Relaxed structures: YS

In YS, every S atom was replaced by P, Se or Te. Each began in the structure of YS, and the atoms and the lattice relaxed within its symmetry.

YTe (Fm-3m), unstable to distortion according to a learned potential, relaxed in PBEsol (GPAW):
{"group": "Fm-3m", "cell": {"a": 6.071}, "sites": [["Te", "4a", 0, 0, 0], ["Y", "4b", 0, 0, 0.5]]}
